Crystal record: Nb2TaW6 (C2/m)

Nb2TaW6 was modelled from Ti2TaW6 (C2/m) by replacing Ti by Nb.

How was it computed?
r2SCAN: meta-GGA DFT (our DFT code), gave the structure
PBEsol: plane-wave DFT (our DFT code), relaxed for itself
PET-OMat-S: machine-learned potential, relaxed for itself
HSE12: hybrid DFT (our DFT code), relaxed for itself

Computing times, on virtual CPUs of a shared AMD EPYC server
Method | k-points | One run
r2SCAN (our DFT code) | 8×8×7 | 1.8 min on 1 CPU
PBEsol (our DFT code) | 8×8×7 | 83 s on 1 CPU
MS2 (VASP) | 8×8×7 | not given
r2SCAN-L (VASP) | 8×8×7 | not given
HSE06 (our DFT code) | 8×8×7 | 69 s on 12 CPUs
HSE12 (our DFT code) | 8×8×7 | 75 s on 12 CPUs
PET-OMat-S | n/a | under 1 s on 1 CPU
PBEsol+DMFT (w2dynamics) | 8×8×8 | not given
One run is the wall time to compute the 9-atom cell from scratch, at fixed geometry with those k-points, plus any analysis of its bands, orbitals and charges, which differs between methods. DMFT's k-points and times are for primitive cells, which can have fewer atoms, and one run covers its bands and all the iterations of its loop.

HSE12 tends to make a metal's bands too wide and its moments too large, so a GGA is often nearer to measurement. HSE12 is a refit of the screened hybrid HSE06, with more exact exchange. The density of states is a broadened average over interpolated bands, and can be 20% or more from the value at the Fermi level itself.

Where are the atoms?
data_Nb2TaW6
_symmetry_space_group_name_H-M 'C2/m'
_symmetry_Int_Tables_number 12
_cell_length_a 13.187
_cell_length_b 4.534
_cell_length_c 5.322
_cell_angle_alpha 90
_cell_angle_beta 111.29
_cell_angle_gamma 90
loop_
_atom_site_label
_atom_site_fract_x
_atom_site_fract_y
_atom_site_fract_z
Nb1 0.1128 0 0.5607
Ta1 0 0 0
W1 0.2237 0 0.116
W2 0.6663 0 0.3291
W3 0.444 0 0.2227

What is known of its stability?
At 0 K, PBEsol finds no imaginary vibration at the zone centre.

What does the calculation predict?
Property | r2SCAN | PBEsol | PET-OMat-S | HSE12
Formation energy (eV/atom) | −0.067 | −0.074 | −0.057 | n/a
Volume per atom (Å³) | 16.47 | 16.20 | 16.76 | 16.33
Bulk modulus (GPa) | n/a | 277 | 253 | n/a
Density of states at E_F (states/eV per atom) | 0.40 | 0.42 | n/a | 0.33
Shear modulus (GPa) | n/a | 119 | 92 | n/a
Debye temperature from elasticity (K) | n/a | 351 | 312 | n/a
Highest phonon at Γ (cm⁻¹) | n/a | 258 | 250 | n/a

It has no band gap in r2SCAN, and the states at the Fermi level are mainly W d and Nb d. It has none in HSE06 or HSE12 either. Dynamical mean-field theory (PBEsol+DMFT in w2dynamics; U = 3 eV and J = 0.48 eV on Nb d) describes the paramagnet at 600 K. Such results depend on U and J. The paramagnet is a Fermi liquid. It has a mass enhancement of 1.0 and no large unscreened d moment.